Relaxed structures: TiRuNiAl

Films of TiRuNiAl with (110) faces were cut to different thicknesses. Each has the bulk's composition, and bare surfaces. The in-plane lattice was held at the bulk's, and all atoms relaxed.

The (110) surface of TiRuNiAl (P4mm), 4.3 Å film, relaxed in PBEsol (VASP):
8
Lattice="5.6926 0 0 0 4.2944 0 0 0 15.1476" pbc="T T F"
Al 0.012 2.147 6.377
Ti 2.899 2.147 6.488
Ru 4.259 0 6.636
Ni 1.369 0 6.738
Ni 1.369 2.147 8.409
Ru 4.259 2.147 8.512
Ti 2.899 0 8.66
Al 0.012 0 8.77

The (110) surface of TiRuNiAl (P4mm), 6.4 Å film, relaxed in PBEsol (VASP):
12
Lattice="5.6926 0 0 0 4.2944 0 0 0 17.2953" pbc="T T F"
Al 0.037 2.147 6.449
Ti 2.894 2.147 6.449
Ru 4.279 0 6.615
Ni 1.366 0 6.678
Al 0.008 0 8.648
Ti 2.847 0 8.648
Ni 1.399 2.147 8.648
Ru 4.213 2.147 8.648
Ni 1.366 0 10.617
Ru 4.279 0 10.68
Al 0.037 2.147 10.846
Ti 2.894 2.147 10.846

The (110) surface of TiRuNiAl (P4mm), 8.6 Å film, relaxed in PBEsol (VASP):
16
Lattice="5.6926 0 0 0 4.2944 0 0 0 19.4429" pbc="T T F"
Al 0.029 2.147 6.422
Ti 2.902 2.147 6.431
Ru 4.3 0 6.644
Ni 1.349 0 6.694
Ti 2.846 0 8.618
Ni 1.396 2.147 8.564
Ru 4.226 2.147 8.637
Al 0.029 0 8.729
Al 0.029 2.147 10.714
Ru 4.226 0 10.806
Ti 2.846 2.147 10.825
Ni 1.396 0 10.879
Ni 1.349 2.147 12.749
Ru 4.3 2.147 12.799
Al 0.029 0 13.02
Ti 2.902 0 13.012
